Relaxed structures: HfZr2N3

Films of HfZr2N3 with (001) faces were cut to different thicknesses. Each has the bulk's composition, and bare surfaces. The in-plane lattice was held at the bulk's, and all atoms relaxed.

The (001) surface of HfZr2N3 (I4/mmm), 13.7 Å film, relaxed in PBE (VASP):
12
Lattice="3.2347 0 0 0 3.2347 0 0 0 24.5226" pbc="T T F"
N 1.617 1.617 6.502
Zr 0 0 6.665
N 0 0 8.815
Hf 1.617 1.617 8.859
Zr 0 0 11.094
N 1.617 1.617 11.138
N 0 0 13.385
Zr 1.617 1.617 13.428
Hf 0 0 15.664
N 1.617 1.617 15.708
Zr 1.617 1.617 17.858
N 0 0 18.021
